Relaxed structures: Ba2CuPd3Zn4

A uniaxial stress strained Ba2CuPd3Zn4 along [100]. Positive strain is tensile. Indices refer to the conventional cell of the ordered crystal (C222). On the tetragonal axes of the simpler crystal in which Pd and Cu aren't told apart, [100] is of the type <110>. The atoms and the rest of the lattice relaxed, so that the only stress is the imposed one.

Ba2CuPd3Zn4 (C222), -1% uniaxial strain along [100], relaxed in r2SCAN:
{"group": "C222", "cell": {"a": 6.535, "b": 10.168, "c": 6.266}, "sites": [["Ba", "4k", 0.25, 0.25, 0.7539], ["Cu", "2c", 0, 0.5, 0.5], ["Pd", "2a", 0, 0, 0], ["Pd", "2b", 0, 0.5, 0], ["Pd", "2d", 0, 0, 0.5], ["Zn", "8l", 0.2472, 0.3854, 0.2541]]}

Ba2CuPd3Zn4 (C222), -1% uniaxial strain along [100], relaxed in PBEsol:
{"group": "C222", "cell": {"a": 6.42, "b": 10.109, "c": 6.183}, "sites": [["Ba", "4k", 0.25, 0.25, 0.7541], ["Cu", "2c", 0, 0.5, 0.5], ["Pd", "2a", 0, 0, 0], ["Pd", "2b", 0, 0.5, 0], ["Pd", "2d", 0, 0, 0.5], ["Zn", "8l", 0.247, 0.3816, 0.2544]]}

Ba2CuPd3Zn4 (C222), -1% uniaxial strain along [100], relaxed in HSE06:
{"group": "C222", "cell": {"a": 6.667, "b": 10.212, "c": 6.326}, "sites": [["Ba", "4k", 0.25, 0.25, 0.7535], ["Cu", "2c", 0, 0.5, 0.5], ["Pd", "2a", 0, 0, 0], ["Pd", "2b", 0, 0.5, 0], ["Pd", "2d", 0, 0, 0.5], ["Zn", "8l", 0.2493, 0.3876, 0.2521]]}

Ba2CuPd3Zn4 (C222), +1% uniaxial strain along [100], relaxed in r2SCAN:
{"group": "C222", "cell": {"a": 6.667, "b": 10.096, "c": 6.216}, "sites": [["Ba", "4k", 0.25, 0.25, 0.7541], ["Cu", "2c", 0, 0.5, 0.5], ["Pd", "2a", 0, 0, 0], ["Pd", "2b", 0, 0.5, 0], ["Pd", "2d", 0, 0, 0.5], ["Zn", "8l", 0.2474, 0.3867, 0.2543]]}

Ba2CuPd3Zn4 (C222), +1% uniaxial strain along [100], relaxed in PBEsol:
{"group": "C222", "cell": {"a": 6.55, "b": 10.013, "c": 6.144}, "sites": [["Ba", "4k", 0.25, 0.25, 0.7541], ["Cu", "2c", 0, 0.5, 0.5], ["Pd", "2a", 0, 0, 0], ["Pd", "2b", 0, 0.5, 0], ["Pd", "2d", 0, 0, 0.5], ["Zn", "8l", 0.2472, 0.3832, 0.2543]]}

Ba2CuPd3Zn4 (C222), +1% uniaxial strain along [100], relaxed in HSE06:
{"group": "C222", "cell": {"a": 6.801, "b": 10.144, "c": 6.277}, "sites": [["Ba", "4k", 0.25, 0.25, 0.7538], ["Cu", "2c", 0, 0.5, 0.5], ["Pd", "2a", 0, 0, 0], ["Pd", "2b", 0, 0.5, 0], ["Pd", "2d", 0, 0, 0.5], ["Zn", "8l", 0.2495, 0.389, 0.2524]]}

Ba2CuPd3Zn4 (C222), +2% uniaxial strain along [100], relaxed in r2SCAN:
{"group": "C222", "cell": {"a": 6.733, "b": 10.061, "c": 6.192}, "sites": [["Ba", "4k", 0.25, 0.25, 0.7542], ["Cu", "2c", 0, 0.5, 0.5], ["Pd", "2a", 0, 0, 0], ["Pd", "2b", 0, 0.5, 0], ["Pd", "2d", 0, 0, 0.5], ["Zn", "8l", 0.2475, 0.3874, 0.2544]]}

Ba2CuPd3Zn4 (C222), +2% uniaxial strain along [100], relaxed in PBEsol:
{"group": "C222", "cell": {"a": 6.615, "b": 9.969, "c": 6.125}, "sites": [["Ba", "4k", 0.25, 0.25, 0.7542], ["Cu", "2c", 0, 0.5, 0.5], ["Pd", "2a", 0, 0, 0], ["Pd", "2b", 0, 0.5, 0], ["Pd", "2d", 0, 0, 0.5], ["Zn", "8l", 0.2473, 0.3839, 0.2544]]}

Ba2CuPd3Zn4 (C222), +2% uniaxial strain along [100], relaxed in HSE06:
{"group": "C222", "cell": {"a": 6.869, "b": 10.11, "c": 6.253}, "sites": [["Ba", "4k", 0.25, 0.25, 0.754], ["Cu", "2c", 0, 0.5, 0.5], ["Pd", "2a", 0, 0, 0], ["Pd", "2b", 0, 0.5, 0], ["Pd", "2d", 0, 0, 0.5], ["Zn", "8l", 0.2496, 0.3898, 0.2525]]}

Ba2CuPd3Zn4 (C222), +2% uniaxial strain along [100], other dimensions held, relaxed in r2SCAN:
{"group": "C222", "cell": {"a": 6.733, "b": 10.132, "c": 6.24}, "sites": [["Ba", "4k", 0.25, 0.25, 0.7541], ["Cu", "2c", 0, 0.5, 0.5], ["Pd", "2a", 0, 0, 0], ["Pd", "2b", 0, 0.5, 0], ["Pd", "2d", 0, 0, 0.5], ["Zn", "8l", 0.2477, 0.3884, 0.2541]]}

Ba2CuPd3Zn4 (C222), +2% uniaxial strain along [100], other dimensions held, relaxed in PBEsol:
{"group": "C222", "cell": {"a": 6.615, "b": 10.061, "c": 6.163}, "sites": [["Ba", "4k", 0.25, 0.25, 0.754], ["Cu", "2c", 0, 0.5, 0.5], ["Pd", "2a", 0, 0, 0], ["Pd", "2b", 0, 0.5, 0], ["Pd", "2d", 0, 0, 0.5], ["Zn", "8l", 0.2474, 0.3847, 0.2541]]}

Ba2CuPd3Zn4 (C222), +2% uniaxial strain along [100], other dimensions held, relaxed in HSE06:
{"group": "C222", "cell": {"a": 6.869, "b": 10.175, "c": 6.301}, "sites": [["Ba", "4k", 0.25, 0.25, 0.7539], ["Cu", "2c", 0, 0.5, 0.5], ["Pd", "2a", 0, 0, 0], ["Pd", "2b", 0, 0.5, 0], ["Pd", "2d", 0, 0, 0.5], ["Zn", "8l", 0.2498, 0.3908, 0.2522]]}
